Computed properties of Sc4AuCu2Cd (R-3m)

Sc4AuCu2Cd was derived from Sc4AuAg2In (R-3m) by replacing In by Cd, then replacing Ag by Cu.

How was it computed?
Our DFT code relaxed the cell in r2SCAN, with our DFT code's soft PAW datasets, plane waves to 500 eV, Gaussian smearing of 0.1 eV. A copy was also relaxed with the hybrid HSE06 (our DFT code), PBEsol (our DFT code) and the machine-learned potential SevenNet-0.

Computing times, on virtual CPUs of a shared AMD EPYC server
Method | k-points | One run
r2SCAN (our DFT code) | 9×9×9 | 1.7 min on 1 CPU
r2SCAN (VASP) | 9×9×9 | not given
PBEsol (our DFT code) | 9×9×9 | 57 s on 1 CPU
r2SCAN+D3(BJ) (our DFT code) | 9×9×9 | 52 s on 1 CPU
HSE06 (our DFT code) | 9×9×9 | 46 s on 16 CPUs
HSE12s (our DFT code) | 9×9×9 | 54 s on 16 CPUs
SevenNet-0 | n/a | under 1 s on 1 CPU
One run is the wall time to compute the 8-atom cell from scratch, at fixed geometry with those k-points, plus any analysis of its bands, orbitals and charges, which differs between methods.

HSE06 tends to make a metal's bands too wide and its moments too large, so a GGA is often nearer to measurement. The density of states is a broadened average over interpolated bands, and can be 20% or more from the value at the Fermi level itself.

Where are the atoms?
The crystal is trigonal, R-3m (No. 166, hexagonal axes), with a = 4.739 Å, c = 23.265 Å. Its sites are Sc 6c (0, 0, 0.1211), 6c (0, 0, 0.3718); Cu 6c (0, 0, 0.2432); Cd 3b (0, 0, 1/2); Au 3a (0, 0, 0).

What does the calculation predict?
Formation energy (eV/atom): r2SCAN gives −0.429, HSE06 gives −0.430, PBEsol gives −0.402, SevenNet-0 gives −0.415
Volume per atom (Å³): r2SCAN gives 18.85, HSE06 gives 19.19, PBEsol gives 18.37, SevenNet-0 gives 19.25
Bulk modulus (GPa): SevenNet-0 gives 85
Density of states within 0.4 eV of E_F (states/eV per atom): r2SCAN gives 0.73, HSE06 gives 0.54, PBEsol gives 0.88

It has no band gap in r2SCAN. It has none in HSE06 or HSE12s either.

What is known of its stability?
At 0 K, SevenNet-0 finds a vibration that is very soft or unstable.